Crystal record: V4TlO8 (P1)

The starting structure is that of KMn4O8 (I4/m), with Mn replaced by V, and K replaced by Tl.

VASP relaxed the atoms and the lattice in PBE+U, with PBE PAW potentials (O, V_pv, Tl_d), a 520 eV cutoff, Gaussian smearing of 0.05 eV, U = 3.25 eV on V d and 4×3×3 k-points along the computed cell's own vectors. r2SCAN was run once at that geometry, with no U, from the same starting spins. The spins are collinear and spin–orbit coupling is left out, so no moment has an orbital part. An atom's moment is the part within a sphere round it, so the atoms' moments needn't add up to the cell's. In a test, such moments on V to Ni lay typically 0.2 to 0.4 μB from measured ordered moments. In a test, a search of spin orders like the one below ended with antiparallel spins for three in four known antiferromagnets, and with parallel ones for seven in eight ferromagnets.

Computing times, on virtual CPUs of a shared server
Method | k-points | Work | Runs | Total CPU time
PBE+U (VASP) | 4×3×3 | 1 cell of 26 atoms, relaxed | 17 | 18 h
r2SCAN (VASP) | 4×3×3 | 1 cell of 26 atoms, fixed geometry | 1 | 2.4 h
A total includes any relaxation, mostly from another method's geometry, and further runs for band edges, spin states, other properties or references, whose cells and meshes can differ.

The PBE+U formation energy is against the pure elements, each relaxed by the same method but with no U on V. It includes the fitted corrections of Wang et al. (2021) that the Materials Project uses: −0.687 eV for each O and −1.700 eV for each V. In a test on known compounds, such values lay typically 0.05 eV per atom from measured enthalpies, and over 0.18 in one case of ten. It doesn't show whether the crystal is stable against other compounds.

The crystal is triclinic (P1). Its 26-atom cell in fractional coordinates:
a, b, c = 6.112, 7.381, 7.262 Å; α, β, γ = 93.22°, 102.14°, 78.12°
O 0.233 0.3647 0.2949
O 0.0818 0.3027 0.6296
O 0.4166 0.6921 0.3647
O 0.2713 0.6283 0.7095
O 0.3964 0.3622 0.954
O 0.418 0.9675 0.639
O 0.1028 0.633 0.0464
O 0.0754 0.0534 0.3576
O 0.7322 0.367 0.2977
O 0.5808 0.3034 0.6275
O 0.9164 0.6931 0.3624
O 0.7701 0.6306 0.7122
O 0.8994 0.3605 0.9543
O 0.9185 0.9674 0.6394
O 0.6056 0.6308 0.0463
O 0.5766 0.0528 0.3579
V 0.0811 0.497 0.8153
V 0.1722 0.8175 0.5068
V 0.3284 0.1783 0.492
V 0.422 0.5067 0.1872
V 0.5808 0.4909 0.8149
V 0.6722 0.8175 0.5066
V 0.8286 0.1784 0.4916
V 0.9214 0.5013 0.1873
Tl 0.2351 0.0472 0.991
Tl 0.7633 0.9554 0.0139

Spin moments in μB, in the same order of atoms:
PBE+U: 0.02 −0.02 −0.04 −0.02 −0.03 0.04 −0.03 −0.01 −0.02 0.03 0.04 0.02 0.03 −0.04 0.03 0.01 1.00 1.84 −1.00 1.02 −1.00 −1.84 1.00 −1.02 0.00 0.00
r2SCAN: 0.03 −0.03 −0.06 −0.02 −0.04 0.05 −0.04 −0.02 −0.03 0.04 0.05 0.02 0.04 −0.05 0.04 0.02 0.98 1.68 −1.00 1.03 −0.99 −1.68 1.00 −1.02 0.00 0.00

Net spin moment of the 26-atom cell: PBE+U gives 0.00 μB, r2SCAN gives 0.00 μB
Formation energy: PBE+U gives −2.343 eV/atom
Volume: PBE+U gives 12.05 Å³ per atom

In PBE+U the state given has antiparallel spins that cancel, and a gap at the computed k-points. Its spins started with sizes of 3 μB on V. The cell was doubled to hold this order. The crystal was first relaxed from a start with parallel spins, and two other patterns of signs were then tried at that geometry. The lower lay 7 meV per atom of V below the first state, so it was relaxed in its turn and is the one given. The first had parallel spins, with a net moment of 10.00 μB for this cell. So small a difference leaves the true order open. The relaxation kept the symmetry of the atoms and their starting spins. Any distortions of under 0.02 Å were then averaged out. The crystal started in the space group I4/m and ended in P1. That change may belong to this one state at 0 K, and need not be seen in a sample.